Monoclinic Ba4Ag2O from first principles

The starting structure is a calculated one from the Alexandria database (agm006035209).

Method
r2SCAN: meta-GGA DFT (our DFT code), gave the structure
HSE06: hybrid DFT (our DFT code), at the r2SCAN geometry
PBEsol: plane-wave DFT (our DFT code), relaxed for itself
SevenNet-0: machine-learned potential, relaxed for itself

Computing times, on virtual CPUs of a shared AMD EPYC server
Method | k-points | One run
r2SCAN (our DFT code) | 5×4×4 | 96 s on 2 CPUs
r2SCAN (VASP) | 5×4×4 | not given
PBEsol (our DFT code) | 5×4×4 | 2.1 min on 1 CPU
r2SCAN+rVV10 (our DFT code) | 5×4×4 | 82 s on 2 CPUs
HSE06 (our DFT code) | 5×4×4 | 1.7 min on 12 CPUs
SevenNet-0 | n/a | under 1 s on 1 CPU
One run is the wall time to compute the 14-atom cell from scratch, at fixed geometry with those k-points, plus any analysis of its bands, orbitals and charges, which differs between methods.

HSE06 tends to make a metal's bands too wide and its moments too large, so a GGA is often nearer to measurement. The density of states is a broadened average over interpolated bands, and can be 20% or more from the value at the Fermi level itself. The k-mesh alone can make changes of about 3% in the density of states, so its trend here is hardly resolved.

Structure
Monoclinic, P21/m (No. 11), with a = 7.766 Å, b = 8.071 Å, c = 9.289 Å, β = 107.0°
O 2e (0.261, 1/4, 0.195)
Ag 2e (0.712, 1/4, 0.047), 2e (0.256, 3/4, 0.435)
Ba 2e (0.065, 1/4, 0.366), 2e (0.090, 1/4, 0.923), 4f (0.478, 0.014, 0.251)

Properties
Formation energy (eV/atom): r2SCAN gives −0.913, PBEsol gives −0.846, SevenNet-0 gives −0.926
Volume per atom (Å³): r2SCAN gives 39.78, PBEsol gives 37.04, SevenNet-0 gives 43.16
Bulk modulus (GPa): PBEsol gives 18
Density of states within 0.4 eV of E_F (states/eV per atom): r2SCAN gives 0.70, HSE06 gives 0.56, PBEsol gives 0.71
Shear modulus (GPa): PBEsol gives 7
Debye temperature from elasticity (K): PBEsol gives 122
Highest phonon at Γ (cm⁻¹): PBEsol gives 292, SevenNet-0 gives 305

It has no band gap in r2SCAN. It has none in HSE06 either.

Stability
At 0 K, PBEsol finds a vibration that is very soft or unstable.